Relaxed structures: KCuO2

Films of KCuO2 with (100) faces were cut to different thicknesses. Each has the bulk's composition, and bare surfaces. The in-plane lattice was held at the bulk's, and all atoms relaxed.

KCuO2 (Cmcm), relaxed in HSE06:
{"group": "Cmcm", "cell": {"a": 4.489, "b": 11.649, "c": 5.378}, "sites": [["Cu", "4c", 0, 0.498, 0.75], ["K", "4c", 0, 0.1987, 0.75], ["O", "8f", 0, 0.3959, 0.0041]]}

KCuO2 (Cmcm), relaxed in r2SCAN+D3(BJ)-ATM:
{"group": "Cmcm", "cell": {"a": 4.314, "b": 11.61, "c": 5.388}, "sites": [["Cu", "4c", 0, 0.4977, 0.75], ["K", "4c", 0, 0.1999, 0.75], ["O", "8f", 0, 0.3951, 0.0044]]}

The (100) surface of KCuO2 (Cmcm), 4.5 Å film, relaxed in HSE06:
16
Lattice="11.649 0 0 0 5.3778 0 0 0 15.2367" pbc="T T F"
K 3.185 1.344 6.341
K 8.464 4.033 6.341
Cu 0.005 1.344 7.128
Cu 11.644 4.033 7.128
O 10.447 0.007 7.152
O 1.202 2.696 7.152
O 10.447 2.682 7.152
O 1.202 5.371 7.152
O 4.622 0.007 8.084
Cu 5.83 1.344 8.109
O 4.622 2.682 8.084
O 7.027 2.696 8.084
Cu 5.819 4.033 8.109
O 7.027 5.371 8.084
K 9.009 1.344 8.896
K 2.64 4.033 8.896

The (100) surface of KCuO2 (Cmcm), 4.5 Å film, relaxed in PBEsol:
16
Lattice="11.4419 0 0 0 5.4001 0 0 0 15.2367" pbc="T T F"
K 3.159 1.35 6.33
K 8.283 4.05 6.33
O 10.234 0.01 7.128
Cu 0.009 1.35 7.104
O 1.207 2.71 7.128
O 10.234 2.69 7.128
Cu 11.433 4.05 7.104
O 1.207 5.39 7.128
O 4.513 0.01 8.108
Cu 5.729 1.35 8.133
O 4.513 2.69 8.108
O 6.928 2.71 8.108
Cu 5.712 4.05 8.133
O 6.928 5.39 8.108
K 8.88 1.35 8.907
K 2.562 4.05 8.907

The (100) surface of KCuO2 (Cmcm), 4.5 Å film, relaxed in r2SCAN:
16
Lattice="11.5919 0 0 0 5.393 0 0 0 15.2367" pbc="T T F"
K 3.177 1.348 6.32
K 8.415 4.045 6.32
Cu 0.007 1.348 7.142
Cu 11.585 4.045 7.142
O 10.383 0.008 7.164
O 1.209 2.704 7.164
O 10.383 2.689 7.164
O 1.209 5.385 7.164
O 4.587 0.008 8.073
Cu 5.803 1.348 8.095
O 4.587 2.689 8.073
O 7.005 2.704 8.073
Cu 5.789 4.045 8.095
O 7.005 5.385 8.073
K 8.973 1.348 8.917
K 2.619 4.045 8.917

The (100) surface of KCuO2 (Cmcm), 4.5 Å film, relaxed in r2SCAN+D3(BJ)-ATM:
16
Lattice="11.6104 0 0 0 5.3875 0 0 0 15.2367" pbc="T T F"
K 3.167 1.347 6.317
K 8.443 4.041 6.317
O 10.4 0.008 7.188
Cu 0.007 1.347 7.168
O 1.21 2.701 7.188
O 10.4 2.686 7.188
Cu 11.604 4.041 7.168
O 1.21 5.38 7.188
O 4.595 0.008 8.049
O 4.595 2.686 8.049
O 7.015 2.701 8.049
O 7.015 5.38 8.049
Cu 5.812 1.347 8.069
Cu 5.799 4.041 8.069
K 8.972 1.347 8.919
K 2.638 4.041 8.919

The (100) surface of KCuO2 (Cmcm), 6.7 Å film, relaxed in HSE06:
24
Lattice="11.649 0 0 0 5.3778 0 0 0 17.4735" pbc="T T F"
Cu 0.007 1.344 6.536
Cu 11.642 4.033 6.536
O 10.439 0.009 6.578
K 3.308 1.344 6.573
O 1.21 2.698 6.578
O 10.439 2.68 6.578
K 8.341 4.033 6.573
O 1.21 5.369 6.578
O 4.612 0.024 8.737
Cu 5.848 1.344 8.737
K 9.421 1.344 8.737
O 4.612 2.665 8.737
O 7.037 2.712 8.737
K 2.228 4.033 8.737
Cu 5.801 4.033 8.737
O 7.037 5.354 8.737
O 10.439 0.009 10.896
Cu 0.007 1.344 10.937
K 3.308 1.344 10.9
O 1.21 2.698 10.896
O 10.439 2.68 10.896
K 8.341 4.033 10.9
Cu 11.642 4.033 10.937
O 1.21 5.369 10.896

The (100) surface of KCuO2 (Cmcm), 6.7 Å film, relaxed in PBEsol:
24
Lattice="11.4419 0 0 0 5.4001 0 0 0 17.4735" pbc="T T F"
Cu 0.012 1.35 6.536
Cu 11.43 4.05 6.536
O 10.227 0.014 6.574
K 3.277 1.35 6.585
O 1.215 2.714 6.574
O 10.227 2.686 6.574
K 8.165 4.05 6.585
O 1.215 5.387 6.574
O 4.502 0.028 8.737
Cu 5.75 1.35 8.737
K 9.283 1.35 8.737
O 4.502 2.672 8.737
O 6.94 2.728 8.737
K 2.159 4.05 8.737
Cu 5.692 4.05 8.737
O 6.94 5.372 8.737
O 10.227 0.014 10.899
Cu 0.012 1.35 10.938
K 3.277 1.35 10.888
O 1.215 2.714 10.899
O 10.227 2.686 10.899
K 8.165 4.05 10.888
Cu 11.43 4.05 10.938
O 1.215 5.387 10.899

The (100) surface of KCuO2 (Cmcm), 6.7 Å film, relaxed in r2SCAN:
24
Lattice="11.5919 0 0 0 5.393 0 0 0 17.4735" pbc="T T F"
O 10.376 0.012 6.599
Cu 0.01 1.348 6.564
K 3.308 1.348 6.588
O 1.216 2.708 6.599
O 10.376 2.685 6.599
K 8.283 4.045 6.588
Cu 11.582 4.045 6.564
O 1.216 5.381 6.599
O 4.577 0.025 8.737
Cu 5.822 1.348 8.737
K 9.376 1.348 8.737
O 4.577 2.672 8.737
O 7.015 2.721 8.737
K 2.215 4.045 8.737
Cu 5.77 4.045 8.737
O 7.015 5.368 8.737
O 10.376 0.012 10.874
Cu 0.01 1.348 10.909
K 3.308 1.348 10.886
O 1.216 2.708 10.874
O 10.376 2.685 10.874
K 8.283 4.045 10.886
Cu 11.582 4.045 10.909
O 1.216 5.381 10.874

The (100) surface of KCuO2 (Cmcm), 6.7 Å film, relaxed in r2SCAN+D3(BJ)-ATM:
24
Lattice="11.6104 0 0 0 5.3875 0 0 0 17.4735" pbc="T T F"
O 10.394 0.011 6.631
Cu 0.01 1.347 6.6
K 3.309 1.347 6.605
O 1.217 2.705 6.631
O 10.394 2.682 6.631
K 8.302 4.041 6.605
Cu 11.6 4.041 6.6
O 1.217 5.376 6.631
O 4.586 0.025 8.737
Cu 5.831 1.347 8.737
K 9.37 1.347 8.737
O 4.586 2.668 8.737
O 7.024 2.719 8.737
K 2.24 4.041 8.737
Cu 5.779 4.041 8.737
O 7.024 5.362 8.737
O 10.394 0.011 10.842
O 1.217 2.705 10.842
O 10.394 2.682 10.842
O 1.217 5.376 10.842
Cu 0.01 1.347 10.873
K 3.309 1.347 10.869
K 8.302 4.041 10.869
Cu 11.6 4.041 10.873

The (100) surface of KCuO2 (Cmcm), 8.9 Å film, relaxed in HSE06:
32
Lattice="11.649 0 0 0 5.3778 0 0 0 19.7102" pbc="T T F"
K 3.3 1.344 6.495
K 8.349 4.033 6.495
Cu 0.007 1.344 6.724
Cu 11.642 4.033 6.724
O 10.441 0.009 6.763
O 1.208 2.698 6.763
O 10.441 2.68 6.763
O 1.208 5.369 6.763
O 4.613 0.022 8.524
Cu 5.847 1.344 8.533
O 4.613 2.667 8.524
O 7.036 2.711 8.524
Cu 5.802 4.033 8.533
O 7.036 5.356 8.524
K 9.344 1.344 8.847
K 2.305 4.033 8.847
K 3.519 1.344 10.863
K 8.13 4.033 10.863
O 10.437 0.022 11.186
Cu 0.023 1.344 11.177
O 1.212 2.711 11.186
O 10.437 2.667 11.186
Cu 11.626 4.033 11.177
O 1.212 5.356 11.186
O 4.617 0.009 12.948
O 4.617 2.68 12.948
O 7.032 2.698 12.948
O 7.032 5.369 12.948
Cu 5.832 1.344 12.986
Cu 5.817 4.033 12.986
K 9.125 1.344 13.215
K 2.524 4.033 13.215

The (100) surface of KCuO2 (Cmcm), 8.9 Å film, relaxed in PBEsol:
32
Lattice="11.4419 0 0 0 5.4001 0 0 0 19.7102" pbc="T T F"
K 3.268 1.35 6.499
K 8.174 4.05 6.499
Cu 0.012 1.35 6.727
Cu 11.43 4.05 6.727
O 10.229 0.014 6.762
O 1.212 2.714 6.762
O 10.229 2.686 6.762
O 1.212 5.386 6.762
O 4.504 0.026 8.534
Cu 5.749 1.35 8.543
O 4.504 2.674 8.534
O 6.938 2.726 8.534
Cu 5.693 4.05 8.543
O 6.938 5.374 8.534
K 9.207 1.35 8.857
K 2.235 4.05 8.857
K 3.486 1.35 10.854
K 7.956 4.05 10.854
O 10.225 0.026 11.176
Cu 0.028 1.35 11.167
O 1.217 2.726 11.176
O 10.225 2.674 11.176
Cu 11.414 4.05 11.167
O 1.217 5.374 11.176
O 4.508 0.014 12.948
O 4.508 2.686 12.948
O 6.933 2.714 12.948
O 6.933 5.386 12.948
Cu 5.733 1.35 12.984
Cu 5.709 4.05 12.984
K 8.988 1.35 13.211
K 2.453 4.05 13.211

The (100) surface of KCuO2 (Cmcm), 8.9 Å film, relaxed in r2SCAN:
32
Lattice="11.5919 0 0 0 5.393 0 0 0 19.7102" pbc="T T F"
K 3.295 1.348 6.514
K 8.297 4.045 6.514
O 10.378 0.011 6.836
Cu 0.01 1.348 6.805
O 1.214 2.708 6.836
O 10.378 2.685 6.836
Cu 11.582 4.045 6.805
O 1.214 5.382 6.836
O 4.578 0.024 8.533
Cu 5.822 1.348 8.545
O 4.578 2.673 8.533
O 7.014 2.72 8.533
Cu 5.77 4.045 8.545
O 7.014 5.37 8.533
K 9.294 1.348 8.898
K 2.298 4.045 8.898
K 3.498 1.348 10.812
K 8.094 4.045 10.812
O 10.374 0.024 11.177
Cu 0.026 1.348 11.165
O 1.218 2.72 11.177
O 10.374 2.673 11.177
Cu 11.566 4.045 11.165
O 1.218 5.37 11.177
O 4.582 0.011 12.874
Cu 5.806 1.348 12.905
O 4.582 2.685 12.874
O 7.01 2.708 12.874
Cu 5.786 4.045 12.905
O 7.01 5.382 12.874
K 9.091 1.348 13.196
K 2.501 4.045 13.196

The (100) surface of KCuO2 (Cmcm), 8.9 Å film, relaxed in r2SCAN+D3(BJ)-ATM:
32
Lattice="11.6104 0 0 0 5.3875 0 0 0 19.7102" pbc="T T F"
K 3.288 1.347 6.551
K 8.323 4.041 6.551
O 10.396 0.011 6.922
Cu 0.01 1.347 6.896
O 1.214 2.704 6.922
O 10.396 2.683 6.922
Cu 11.601 4.041 6.896
O 1.214 5.377 6.922
O 4.587 0.024 8.54
O 4.587 2.67 8.54
O 7.023 2.718 8.54
O 7.023 5.364 8.54
Cu 5.831 1.347 8.556
Cu 5.779 4.041 8.556
K 9.281 1.347 8.942
K 2.329 4.041 8.942
K 3.476 1.347 10.768
K 8.134 4.041 10.768
O 10.392 0.024 11.17
Cu 0.026 1.347 11.155
O 1.218 2.718 11.17
O 10.392 2.67 11.17
Cu 11.584 4.041 11.155
O 1.218 5.364 11.17
O 4.591 0.011 12.788
Cu 5.815 1.347 12.814
O 4.591 2.683 12.788
O 7.019 2.704 12.788
Cu 5.796 4.041 12.814
O 7.019 5.377 12.788
K 9.093 1.347 13.16
K 2.518 4.041 13.16

The (100) surface of KCuO2 (Cmcm), 11.2 Å film, relaxed in HSE06:
40
Lattice="11.649 0 0 0 5.3778 0 0 0 21.9469" pbc="T T F"
K 3.31 1.344 6.534
K 8.339 4.033 6.534
O 10.44 0.009 6.635
Cu 0.007 1.344 6.595
O 1.209 2.698 6.635
O 10.44 2.68 6.635
Cu 11.642 4.033 6.595
O 1.209 5.369 6.635
O 4.613 0.023 8.634
Cu 5.848 1.344 8.638
O 4.613 2.665 8.634
O 7.036 2.712 8.634
Cu 5.801 4.033 8.638
O 7.036 5.354 8.634
K 9.366 1.344 8.749
K 2.283 4.033 8.749
O 10.435 0.02 10.973
Cu 0.023 1.344 10.973
K 3.504 1.344 10.973
O 1.214 2.709 10.973
O 10.435 2.669 10.973
K 8.145 4.033 10.973
Cu 11.626 4.033 10.973
O 1.214 5.358 10.973
K 9.366 1.344 13.198
K 2.283 4.033 13.198
O 4.613 0.023 13.313
Cu 5.848 1.344 13.309
O 4.613 2.665 13.313
O 7.036 2.712 13.313
Cu 5.801 4.033 13.309
O 7.036 5.354 13.313
O 10.44 0.009 15.312
O 1.209 2.698 15.312
O 10.44 2.68 15.312
O 1.209 5.369 15.312
Cu 0.007 1.344 15.352
K 3.31 1.344 15.413
K 8.339 4.033 15.413
Cu 11.642 4.033 15.352

The (100) surface of KCuO2 (Cmcm), 11.2 Å film, relaxed in PBEsol:
40
Lattice="11.4419 0 0 0 5.4001 0 0 0 21.9469" pbc="T T F"
K 3.278 1.35 6.548
K 8.164 4.05 6.548
O 10.228 0.014 6.638
Cu 0.012 1.35 6.6
O 1.214 2.714 6.638
O 10.228 2.686 6.638
Cu 11.43 4.05 6.6
O 1.214 5.386 6.638
O 4.504 0.028 8.648
O 4.504 2.672 8.648
O 6.938 2.728 8.648
O 6.938 5.372 8.648
Cu 5.75 1.35 8.651
Cu 5.692 4.05 8.651
K 9.227 1.35 8.755
K 2.214 4.05 8.755
O 10.223 0.024 10.973
Cu 0.028 1.35 10.973
K 3.47 1.35 10.973
O 1.219 2.724 10.973
O 10.223 2.676 10.973
K 7.972 4.05 10.973
Cu 11.413 4.05 10.973
O 1.219 5.376 10.973
K 9.227 1.35 13.192
K 2.214 4.05 13.192
O 4.504 0.028 13.299
Cu 5.75 1.35 13.296
O 4.504 2.672 13.299
O 6.938 2.728 13.299
Cu 5.692 4.05 13.296
O 6.938 5.372 13.299
O 10.228 0.014 15.309
Cu 0.012 1.35 15.347
O 1.214 2.714 15.309
O 10.228 2.686 15.309
Cu 11.43 4.05 15.347
O 1.214 5.386 15.309
K 3.278 1.35 15.399
K 8.164 4.05 15.399

The (100) surface of KCuO2 (Cmcm), 11.2 Å film, relaxed in r2SCAN:
40
Lattice="11.5919 0 0 0 5.393 0 0 0 21.9469" pbc="T T F"
K 3.312 1.348 6.581
K 8.28 4.045 6.581
O 10.376 0.012 6.694
Cu 0.01 1.348 6.661
O 1.215 2.708 6.694
O 10.376 2.685 6.694
Cu 11.582 4.045 6.661
O 1.215 5.381 6.694
O 4.578 0.025 8.676
Cu 5.822 1.348 8.682
O 4.578 2.671 8.676
O 7.014 2.722 8.676
Cu 5.77 4.045 8.682
O 7.014 5.368 8.676
K 9.323 1.348 8.787
K 2.269 4.045 8.787
O 10.372 0.021 10.973
Cu 0.026 1.348 10.973
K 3.495 1.348 10.973
O 1.22 2.718 10.973
O 10.372 2.675 10.973
K 8.096 4.045 10.973
Cu 11.566 4.045 10.973
O 1.22 5.372 10.973
K 9.323 1.348 13.16
K 2.269 4.045 13.16
O 4.578 0.025 13.271
Cu 5.822 1.348 13.265
O 4.578 2.671 13.271
O 7.014 2.722 13.271
Cu 5.77 4.045 13.265
O 7.014 5.368 13.271
O 10.376 0.012 15.253
Cu 0.01 1.348 15.286
O 1.215 2.708 15.253
O 10.376 2.685 15.253
Cu 11.582 4.045 15.286
O 1.215 5.381 15.253
K 3.312 1.348 15.366
K 8.28 4.045 15.366

The (100) surface of KCuO2 (Cmcm), 11.2 Å film, relaxed in r2SCAN+D3(BJ)-ATM:
40
Lattice="11.6104 0 0 0 5.3875 0 0 0 21.9469" pbc="T T F"
K 3.31 1.347 6.648
K 8.301 4.041 6.648
Cu 0.01 1.347 6.747
Cu 11.6 4.041 6.747
O 10.395 0.011 6.777
O 1.216 2.705 6.777
O 10.395 2.682 6.777
O 1.216 5.376 6.777
O 4.588 0.026 8.724
Cu 5.832 1.347 8.732
O 4.588 2.668 8.724
O 7.023 2.719 8.724
Cu 5.778 4.041 8.732
O 7.023 5.362 8.724
K 9.317 1.347 8.834
K 2.293 4.041 8.834
O 10.391 0.021 10.973
Cu 0.026 1.347 10.973
K 3.483 1.347 10.973
O 1.22 2.715 10.973
O 10.391 2.673 10.973
K 8.127 4.041 10.973
Cu 11.584 4.041 10.973
O 1.22 5.367 10.973
K 9.317 1.347 13.113
K 2.293 4.041 13.113
O 4.588 0.026 13.223
Cu 5.832 1.347 13.215
O 4.588 2.668 13.223
O 7.023 2.719 13.223
Cu 5.778 4.041 13.215
O 7.023 5.362 13.223
O 10.395 0.011 15.17
Cu 0.01 1.347 15.2
O 1.216 2.705 15.17
O 10.395 2.682 15.17
Cu 11.6 4.041 15.2
O 1.216 5.376 15.17
K 3.31 1.347 15.299
K 8.301 4.041 15.299
